Relaxed structures: ZnMoO3

In ZnMoO3, every Mo atom was replaced by Sn or Pb. Each began in the structure of ZnMoO3, and the atoms and the lattice relaxed within its symmetry.

ZnPbO3 (R3c), relaxed in PBEsol (Quantum ESPRESSO):
{"group": "R3c", "cell": {"a": 5.433, "c": 14.329}, "sites": [["O", "18b", 0.017, 0.3067, 0.6145], ["Pb", "6a", 0, 0, 0.2235], ["Zn", "6a", 0, 0, 0.0051]]}

ZnPbO3 (R3c), held on the lattice of ZnMoO3, relaxed in PBEsol (Quantum ESPRESSO):
{"group": "R3c", "cell": {"a": 5.273, "c": 13.194}, "sites": [["O", "18b", 0.0533, 0.361, 0.0546], ["Pb", "6a", 0, 0, 0.2677], ["Zn", "6a", 0, 0, 0.4963]]}

ZnPbO3 (R3c), held on the lattice of ZnMoO3, relaxed in r2SCAN (VASP):
{"group": "R3c", "cell": {"a": 5.261, "c": 13.501}, "sites": [["O", "18b", 0.0251, 0.3071, 0.6123], ["Pb", "6a", 0, 0, 0.2297], ["Zn", "6a", 0, 0, 0.0055]]}
